Relaxed structures: W3VS5Se3

Biaxial strain was applied to W3VS5Se3 in the (0001) plane. Positive strain is tensile. Indices refer to the conventional cell of the ordered crystal (P3m1). The atoms and the rest of the lattice relaxed, so that the only stress is the imposed one.

W3VS5Se3 (P3m1), spin-polarized, relaxed in rev-vdW-DF2 (VASP):
{"group": "P3m1", "cell": {"a": 3.217, "c": 25.106}, "sites": [["S", "1a", 0, 0, 0.5619], ["S", "1a", 0, 0, 0.6862], ["S", "1c", "2/3", "1/3", 0.4426], ["S", "1c", "2/3", "1/3", 0.8072], ["S", "1c", "2/3", "1/3", 0.9316], ["Se", "1a", 0, 0, 0.0553], ["Se", "1a", 0, 0, 0.1923], ["Se", "1c", "2/3", "1/3", 0.3197], ["V", "1a", 0, 0, 0.386], ["W", "1a", 0, 0, 0.8694], ["W", "1c", "2/3", "1/3", 0.1237], ["W", "1c", "2/3", "1/3", 0.6241]]}

W3VS5Se3 (P3m1), +1% biaxial strain in the (0001) plane, spin-polarized, relaxed in rev-vdW-DF2 (VASP):
{"group": "P3m1", "cell": {"a": 3.249, "c": 24.997}, "sites": [["S", "1a", 0, 0, 0.5621], ["S", "1a", 0, 0, 0.6861], ["S", "1c", "2/3", "1/3", 0.4422], ["S", "1c", "2/3", "1/3", 0.8075], ["S", "1c", "2/3", "1/3", 0.9315], ["Se", "1a", 0, 0, 0.0555], ["Se", "1a", 0, 0, 0.1921], ["Se", "1c", "2/3", "1/3", 0.3196], ["V", "1a", 0, 0, 0.3859], ["W", "1a", 0, 0, 0.8695], ["W", "1c", "2/3", "1/3", 0.1238], ["W", "1c", "2/3", "1/3", 0.6241]]}

W3VS5Se3 (P3m1), +2% biaxial strain in the (0001) plane, spin-polarized, relaxed in rev-vdW-DF2 (VASP):
{"group": "P3m1", "cell": {"a": 3.281, "c": 24.889}, "sites": [["S", "1a", 0, 0, 0.5623], ["S", "1a", 0, 0, 0.686], ["S", "1c", "2/3", "1/3", 0.4419], ["S", "1c", "2/3", "1/3", 0.8078], ["S", "1c", "2/3", "1/3", 0.9315], ["Se", "1a", 0, 0, 0.0558], ["Se", "1a", 0, 0, 0.192], ["Se", "1c", "2/3", "1/3", 0.3194], ["V", "1a", 0, 0, 0.3857], ["W", "1a", 0, 0, 0.8696], ["W", "1c", "2/3", "1/3", 0.1239], ["W", "1c", "2/3", "1/3", 0.6241]]}

W3VS5Se3 (P3m1), +3% biaxial strain in the (0001) plane, spin-polarized, relaxed in rev-vdW-DF2 (VASP):
{"group": "P3m1", "cell": {"a": 3.313, "c": 24.784}, "sites": [["S", "1a", 0, 0, 0.5624], ["S", "1a", 0, 0, 0.6858], ["S", "1c", "2/3", "1/3", 0.4416], ["S", "1c", "2/3", "1/3", 0.8081], ["S", "1c", "2/3", "1/3", 0.9315], ["Se", "1a", 0, 0, 0.0562], ["Se", "1a", 0, 0, 0.1919], ["Se", "1c", "2/3", "1/3", 0.3193], ["V", "1a", 0, 0, 0.3855], ["W", "1a", 0, 0, 0.8698], ["W", "1c", "2/3", "1/3", 0.124], ["W", "1c", "2/3", "1/3", 0.6241]]}

W3VS5Se3 (P3m1), +3% biaxial strain in the (0001) plane, other dimensions held, spin-polarized, relaxed in rev-vdW-DF2 (VASP):
{"group": "P3m1", "cell": {"a": 3.313, "c": 25.105}, "sites": [["S", "1a", 0, 0, 0.563], ["S", "1a", 0, 0, 0.6849], ["S", "1c", "2/3", "1/3", 0.441], ["S", "1c", "2/3", "1/3", 0.8089], ["S", "1c", "2/3", "1/3", 0.9308], ["Se", "1a", 0, 0, 0.057], ["Se", "1a", 0, 0, 0.1912], ["Se", "1c", "2/3", "1/3", 0.32], ["V", "1a", 0, 0, 0.3855], ["W", "1a", 0, 0, 0.8699], ["W", "1c", "2/3", "1/3", 0.124], ["W", "1c", "2/3", "1/3", 0.6239]]}
